Relaxed structures: LiBiO3

Films of LiBiO3 with (11-20) faces were cut to different thicknesses. Each has the bulk's composition, and bare surfaces. The in-plane lattice was held at the bulk's, and all atoms relaxed.

The (11-20) surface of LiBiO3 (R-3c), 5.5 Å film, relaxed in PBE (Quantum ESPRESSO):
20
Lattice="7.9277 -0.001 0 -0.4273 5.7392 0 0 0 17.6542" pbc="T T F"
O 3.349 1.146 6.458
O 0.187 4.593 6.458
O 5.732 2.869 6.806
Li 5.946 -0.001 7.005
Li 1.982 0 7.201
Bi 3.783 2.649 7.674
Bi 7.681 3.089 7.674
O 7.312 1.012 8.096
O 4.152 4.726 8.096
O 1.768 2.869 8.428
O 1.982 0 9.226
O 4.366 1.857 9.559
O 7.099 3.881 9.559
Bi 7.895 0.219 9.98
Bi 3.57 5.519 9.98
Li 1.768 2.869 10.453
Li 5.732 2.869 10.65
O 5.946 -0.001 10.848
O 0.401 1.723 11.196
O 3.136 4.015 11.196

The (11-20) surface of LiBiO3 (R-3c), 8.2 Å film, relaxed in PBE (Quantum ESPRESSO):
30
Lattice="7.9277 -0.001 0 -0.4273 5.7392 0 0 0 20.3824" pbc="T T F"
O 3.322 1.151 6.431
O 0.215 4.588 6.431
O 5.732 2.869 6.677
Li 1.982 0 7.273
Li 5.946 -0.001 7.273
Bi 3.785 2.725 7.549
Bi 7.679 3.013 7.549
O 7.327 1.006 8.285
O 1.768 2.869 8.259
O 4.137 4.732 8.285
O 4.45 1.86 9.339
O 7.014 3.878 9.339
O 1.982 0 9.369
Li 1.768 2.869 10.11
Bi 0 0 10.191
Bi 3.964 0 10.191
Li 5.732 2.869 10.272
O 5.946 -0.001 11.014
O 0.487 1.861 11.044
O 3.05 3.878 11.044
O 3.363 1.006 12.097
O 5.732 2.869 12.123
O 0.173 4.733 12.097
Bi -0.178 2.725 12.834
Bi 3.715 3.014 12.834
Li 1.982 0 13.109
Li 5.946 -0.001 13.109
O 1.768 2.869 13.706
O 7.285 1.15 13.951
O 4.179 4.587 13.951

The (11-20) surface of LiBiO3 (R-3c), 10.9 Å film, relaxed in PBE (Quantum ESPRESSO):
40
Lattice="7.9277 -0.001 0 -0.4273 5.7392 0 0 0 23.1106" pbc="T T F"
O 3.273 1.178 6.395
O 0.263 4.56 6.395
O 5.732 2.869 6.702
Li 1.982 0 7.236
Li 5.946 -0.001 7.292
Bi 3.772 2.698 7.565
Bi 7.692 3.039 7.565
O 7.361 1.016 8.252
O 1.768 2.869 8.344
O 4.103 4.722 8.252
O 1.982 0 9.34
O 4.495 1.801 9.308
O 6.97 3.937 9.308
Bi 0.006 0.067 10.154
Li 1.768 2.869 10.223
Bi 3.53 5.671 10.154
Li 5.732 2.869 10.302
O 5.946 -0.001 10.924
O 0.414 1.91 11.144
O 3.122 3.829 11.144
O 3.336 0.96 11.967
O 0.201 4.779 11.967
O 5.732 2.869 12.187
Li 5.946 -0.001 12.808
Li 1.982 0 12.887
Bi 3.744 2.802 12.957
Bi -0.208 2.937 12.957
O 7.183 1.068 13.802
O 1.768 2.869 13.771
O 4.281 4.67 13.802
O 1.982 0 14.767
O 4.317 1.853 14.859
O 7.148 3.885 14.859
Bi 7.906 0.17 15.546
Bi 3.559 5.568 15.546
Li 5.732 2.869 15.819
Li 1.768 2.869 15.874
O 5.946 -0.001 16.408
O 0.477 1.691 16.716
O 3.06 4.048 16.716
